Relaxed structures: GdAg2

Films of GdAg2 were cut with (001), (100), (110) or (101) faces. Each has the bulk's composition, and bare surfaces. The in-plane lattice was held at the bulk's, and all atoms relaxed.

The (001) surface of GdAg2 (I4/mmm), 13.9 Å film, spin-polarized, relaxed in PBEsol:
9
Lattice="3.6925 0 0 0 3.6925 0 0 0 25.4609" pbc="T T F"
Ag 0 0 6.507
Gd 1.846 1.846 8.067
Ag 0 0 9.715
Ag 1.846 1.846 11.101
Gd 0 0 12.73
Ag 1.846 1.846 14.36
Ag 0 0 15.746
Gd 1.846 1.846 17.394
Ag 0 0 18.954

The (001) surface of GdAg2 (I4/mmm), 13.9 Å film, spin-polarized, relaxed in r2SCAN:
9
Lattice="3.7346 0 0 0 3.7346 0 0 0 25.4609" pbc="T T F"
Ag 0 0 6.425
Gd 1.867 1.867 8.005
Ag 0 0 9.678
Ag 1.867 1.867 11.079
Gd 0 0 12.73
Ag 1.867 1.867 14.381
Ag 0 0 15.783
Gd 1.867 1.867 17.456
Ag 0 0 19.036

The (110) surface of GdAg2 (I4/mmm), 13.0 Å film, spin-polarized, relaxed in PBEsol:
15
Lattice="5.3043 -0.0075 0 -2.564 4.5492 0 0 0 23.4309" pbc="T T F"
Gd -1.282 2.275 6.381
Ag 1.371 0.773 6.631
Ag 1.369 3.769 6.631
Gd 0 0 9.131
Ag 2.675 1.508 9.078
Ag 0.065 3.034 9.078
Ag 1.406 0.792 11.715
Gd -1.282 2.275 11.715
Ag 1.334 3.749 11.715
Gd 0 0 14.299
Ag 2.675 1.508 14.352
Ag 0.065 3.034 14.352
Ag 1.371 0.773 16.8
Ag 1.369 3.769 16.8
Gd -1.282 2.275 17.05

The (110) surface of GdAg2 (I4/mmm), 13.0 Å film, spin-polarized, relaxed in r2SCAN:
15
Lattice="5.371 -0.0041 0 -2.5933 4.601 0 0 0 23.4309" pbc="T T F"
Gd -1.297 2.3 6.332
Ag 1.396 0.787 6.558
Ag 1.382 3.81 6.558
Gd 0 0 9.082
Ag 2.706 1.525 9.052
Ag 0.072 3.072 9.052
Ag 1.42 0.8 11.715
Gd -1.297 2.3 11.715
Ag 1.358 3.797 11.715
Gd 0 0 14.349
Ag 2.706 1.525 14.379
Ag 0.072 3.072 14.379
Ag 1.396 0.787 16.873
Ag 1.382 3.81 16.873
Gd -1.297 2.3 17.099

The (101) surface of GdAg2 (I4/mmm), 13.7 Å film, spin-polarized, relaxed in PBEsol:
12
Lattice="5.3043 -0.0049 0 -1.282 3.4628 0 0 0 25.5158" pbc="T T F"
Ag 3.918 1.45 6.733
Gd 1.274 0.472 7.584
Ag 2.65 2.95 8.772
Ag -0.103 1.931 9.909
Gd 2.56 0.948 11.058
Ag 3.954 3.432 12.166
Ag 1.156 2.397 13.35
Gd 3.832 1.419 14.458
Ag 1.19 0.441 15.606
Ag 2.46 2.879 16.744
Gd -0.186 1.9 17.932
Ag 2.474 0.916 18.783

The (101) surface of GdAg2 (I4/mmm), 13.7 Å film, spin-polarized, relaxed in r2SCAN:
12
Lattice="5.371 -0.0027 0 -1.2966 3.5023 0 0 0 25.5158" pbc="T T F"
Ag 3.926 1.453 6.644
Gd 1.245 0.461 7.486
Ag 2.649 2.972 8.712
Ag -0.123 1.946 9.871
Gd 2.575 0.953 11.028
Ag 3.994 3.47 12.161
Ag 1.182 2.429 13.355
Gd 3.899 1.443 14.488
Ag 1.225 0.453 15.645
Ag 2.527 2.927 16.804
Gd -0.143 1.938 18.03
Ag 2.548 0.943 18.872
